Relaxed structures: BiSbS3

Sheets with different numbers of (100) layers were taken from layered BiSbS3, stacked as in the bulk. Indices refer to the conventional cell of the ordered crystal (C2/m). On the hexagonal axes of the simpler crystal in which Sb and Bi aren't told apart, (100) is of the type {0001}. Each sheet stands free in vacuum, and its atoms and in-plane lattice relaxed.

A sheet of BiSbS3 (C2/m), 1 layer, relaxed in PBE+D3(BJ):
10
Lattice="6.8302 0 0 0 3.9354 0 0 0 19.5413" pbc="T T F"
S 4.638 0 6.503
S 1.049 1.968 6.47
Bi 2.269 0 7.932
Sb 5.709 1.968 7.937
S 0 0 9.771
S 3.415 1.968 9.771
Bi 4.561 0 11.61
Sb 1.121 1.968 11.605
S 2.193 0 13.039
S 5.781 1.968 13.071

A sheet of BiSbS3 (C2/m), 2 layers, relaxed in PBE+D3(BJ):
20
Lattice="6.8395 0 0 0 3.9407 0 0 0 28.6488" pbc="T T F"
S 4.649 0 6.494
S 1.051 1.97 6.459
Bi 2.272 0 7.916
Sb 5.718 1.97 7.923
S 0.006 0 9.758
S 3.42 1.97 9.751
Bi 4.564 0 11.586
Sb 1.124 1.97 11.581
S 2.199 0 13.022
S 5.788 1.97 13.033
S 6.761 0 15.616
S 3.511 1.97 15.626
Sb 4.586 0 17.068
Bi 1.145 1.97 17.063
S 2.29 0 18.898
S 5.704 1.97 18.891
Sb 6.831 0 20.725
Bi 3.438 1.97 20.732
S 4.659 0 22.19
S 1.061 1.97 22.154
